Relaxed structures: CrAu5

Superlattices of CrAu5 and TiAu5 were built with (100) interfaces. Each has n planes of Cr and then n of Ti, and n was varied. Each stands free: its atoms and lattice relaxed, so the two kinds of layer share one in-plane lattice. The two pure crystals are given unstrained, in the same structure.

TiCrAu10 (Pmmm), 1 + 1 superlattice, spin-polarized, relaxed in PBEsol (VASP):
{"group": "Pmmm", "cell": {"a": 3.95, "b": 4.142, "c": 12.225}, "sites": [["Au", "1d", 0.5, 0, 0.5], ["Au", "1f", 0.5, 0.5, 0], ["Au", "2q", 0, 0, 0.3365], ["Au", "2r", 0, 0.5, 0.1627], ["Au", "2s", 0.5, 0, 0.1626], ["Au", "2t", 0.5, 0.5, 0.3376], ["Cr", "1g", 0, 0.5, 0.5], ["Ti", "1a", 0, 0, 0]]}

TiCrAu10 (Pmma), 2 + 2 superlattice, spin-polarized, relaxed in PBEsol (VASP):
{"group": "Pmma", "cell": {"a": 12.179, "b": 3.964, "c": 8.291}, "sites": [["Au", "2f", 0.25, 0.5, 0.3715], ["Au", "2f", 0.25, 0.5, 0.8772], ["Au", "4i", 0.087, 0, 0.3748], ["Au", "4i", 0.0872, 0, 0.875], ["Au", "4j", 0.0873, 0.5, 0.6247], ["Au", "4j", 0.0874, 0.5, 0.1248], ["Cr", "2e", 0.25, 0, 0.6256], ["Ti", "2e", 0.25, 0, 0.1245]]}

TiAu5 (Cmmm), spin-polarized, relaxed in PBEsol (VASP):
{"group": "Cmmm", "cell": {"a": 4.176, "b": 12.15, "c": 3.965}, "sites": [["Au", "2c", 0, 0.5, 0.5], ["Au", "4i", 0, 0.3373, 0], ["Au", "4j", 0, 0.1618, 0.5], ["Ti", "2a", 0, 0, 0]]}
